LuScAg4O8 (I-4)

LuScAg4O8 was derived from ScCu2O4 (I41/a) by replacing Cu by Ag, then replacing 50% of the Sc by Lu in an ordered pattern.

Structure relaxed by r2SCAN in the program VASP. Relaxed separately: the machine-learned potential SevenNet-0.

Computing times, on virtual CPUs of a shared Intel Xeon server
Method | k-points | One run
r2SCAN (VASP) | 8×8×8 | not given
r2SCAN (GPAW) | 8×8×8 | 17 min on 8 CPUs
TM (VASP) | 8×8×8 | not given
SevenNet-0 | n/a | under 1 s on 1 CPU
One run is the wall time to compute the 14-atom cell from scratch, at fixed geometry with those k-points, plus any analysis of its bands, orbitals and charges, which differs between methods.

The density of states is a broadened average over interpolated bands, and can be 20% or more from the value at the Fermi level itself. The k-mesh alone can make changes of about 3% in the density of states, so its trend here is hardly resolved.

Property | r2SCAN | SevenNet-0
Formation energy (eV/atom) | −1.458 | −1.314
Volume per atom (Å³) | 11.89 | 11.98
Bulk modulus (GPa) | n/a | 128
Density of states within 0.4 eV of E_F (states/eV per atom) | 0.51 | n/a

It has no band gap in r2SCAN, and the states at the Fermi level are mainly O p and Ag d.

At 0 K, SevenNet-0 finds no imaginary vibration at the zone centre.

Tetragonal, I-4 (No. 82), with a = 5.802 Å, c = 9.892 Å
O 8g (0.674, 0.171, 0.056), 8g (0.325, 0.345, 0.192)
Lu 2d (1/2, 0, 1/4)
Sc 2b (0, 0, 1/2)
Ag 8g (0.003, 0.252, 0.124)